Magnetic moments of FeTl2F8 (P21/c)

The starting structure is that of ZnAu2F8 (P21/c), with Zn replaced by Fe, and Au replaced by Tl.

Method
VASP relaxed the atoms and the lattice in PBE+U, with PBE PAW potentials (F, Fe_pv, Tl_d), a 520 eV cutoff, Gaussian smearing of 0.05 eV, U = 5.3 eV on Fe d and 4×5×2 k-points along the computed cell's own vectors. r2SCAN was run once at that geometry, with no U, from the same starting spins. The spins are collinear and spin–orbit coupling is left out, so no moment has an orbital part. An atom's moment is the part within a sphere round it, so the atoms' moments needn't add up to the cell's. In a test, such moments on V to Ni lay typically 0.2 to 0.4 μB from measured ordered moments. In a test, a search of spin orders like the one below ended with antiparallel spins for three in four known antiferromagnets, and with parallel ones for seven in eight ferromagnets.

Computing times, on virtual CPUs of a shared server
Method | k-points | Work | Runs | Total CPU time
PBE+U (VASP) | 4×5×2 | 1 cell of 22 atoms, relaxed | 7 | 7.6 h
r2SCAN (VASP) | 4×5×2 | 1 cell of 22 atoms, fixed geometry | 1 | 3.6 h
A total includes any relaxation, mostly from another method's geometry, and further runs for band edges, spin states, other properties or references, whose cells and meshes can differ.

A machine-learned potential finds that the relaxed structure, once disturbed, distorts and gains about 33 meV per atom or more. The atoms moved far, or the cell changed much in shape, as it relaxed. So its bonds may not be those of the starting structure. In a metal, r2SCAN tends to overstate moments. The PBE+U formation energy is against the pure elements, each relaxed by the same method but with no U on Fe. It includes the fitted corrections of Wang et al. (2021) that the Materials Project uses: −0.462 eV for each F and −2.256 eV for each Fe. In a test on known compounds, such values lay typically 0.05 eV per atom from measured enthalpies, and over 0.18 in one case of ten. It doesn't show whether the crystal is stable against other compounds.

Structure
The crystal is monoclinic (P21/c). Its 22-atom cell in extended XYZ format, in Å:
22
Lattice="6.1327 0 0.0652 0 4.6824 0 -3.9535 0 11.661" pbc="T T T"
F -0.751 3.205 9.927
F 0.954 0.864 7.63
F 2.931 1.477 1.799
F 1.225 3.818 4.096
F 4.736 3.23 0.552
F -0.58 0.889 5.344
F 1.933 3.741 0.794
F 2.223 1.4 5.102
F 0.246 0.942 10.933
F -0.043 3.283 6.624
F 4.38 3.494 3.536
F -0.224 1.153 2.36
F -2.201 1.188 8.19
F 2.403 3.529 9.366
F 2.76 3.793 6.382
F -2.557 1.452 11.174
Fe 3.066 2.341 0.033
Fe 1.09 0 5.863
Tl -1.804 3.541 7.94
Tl 2.007 1.2 9.616
Tl 3.983 1.141 3.786
Tl 0.173 3.482 2.11

Spin moments in μB, in the same order of atoms:
PBE+U: 0.06 0.06 0.06 0.06 0.06 0.06 0.07 0.07 0.07 0.07 0.00 0.00 0.00 0.00 0.06 0.06 4.40 4.40 −0.01 −0.01 −0.01 −0.01
r2SCAN: 0.07 0.07 0.07 0.07 0.08 0.08 0.08 0.08 0.08 0.08 0.01 0.01 0.01 0.01 0.08 0.08 4.23 4.23 −0.02 −0.02 −0.02 −0.02

Results
Net spin moment of the 22-atom cell: PBE+U gives 9.67 μB, r2SCAN gives 9.56 μB
Formation energy: PBE+U gives −2.239 eV/atom
Volume: PBE+U gives 15.28 Å³ per atom

In PBE+U the state given has parallel spins, and no gap or one of under 0.1 eV. Its spins started with sizes of 5 μB on Fe. The crystal was first relaxed from a start with parallel spins, and one other pattern of signs was then tried at that geometry. The first state is the one given. The other had antiparallel spins that cancel, and lay 5 meV per atom of Fe above it. So small a difference leaves the true order open. The relaxation kept the symmetry of the atoms and their starting spins. Any distortions of under 0.02 Å were then averaged out.